Orthorhombic TaNbMoP3 from first principles

This crystal was derived from TaWMoP3 (Amm2; itself made from MoP by substitution) by replacing W by Nb.

How was it computed?
We optimised the atoms and lattice with plane-wave PBEsol in GPAW, keeping the symmetry. For comparison we relaxed it with the machine-learned potential PET-OMat-S.

Computing times, on virtual CPUs of a shared server
Method | k-points | One run
PBEsol (GPAW) | 12×12×12 | 3.3 min on 8 CPUs
PET-OMat-S | n/a | under 1 s on 1 CPU
One run is the wall time to compute the 6-atom cell from scratch, at fixed geometry with those k-points, plus any analysis of its bands, orbitals and charges, which differs between methods.

The density of states is a broadened average over interpolated bands, and can be 20% or more from the value at the Fermi level itself. The formation energy's elemental references include orthorhombic P.

Where are the atoms?
{"space_group": "Amm2 (No. 38)", "abc_angstrom": [3.265, 3.257, 17.009], "angles": [90, 90, 90], "sites": [["P", "2b", 0.5, 0, 0.886], ["P", "2b", 0.5, 0, 0.2247], ["P", "2b", 0.5, 0, 0.556], ["Mo", "2a", 0, 0, 0.3337], ["Ta", "2a", 0, 0, 0.6687], ["Nb", "2a", 0, 0, 0.9976]]}

What is known of its stability?
At 0 K, PET-OMat-S finds no imaginary vibration in a supercell of 24 atoms.

What does the calculation predict?
Property | Method and value
Formation energy (eV/atom) | PBEsol gives −0.959, PET-OMat-S gives −0.844
Volume per atom (Å³) | PBEsol gives 15.08, PET-OMat-S gives 15.53
Bulk modulus (GPa) | PET-OMat-S gives 195
Density of states at E_F (states/eV per atom) | PBEsol gives 0.34

It has no band gap in PBEsol, and the states at the Fermi level are mainly Mo d, Nb d and Ta d.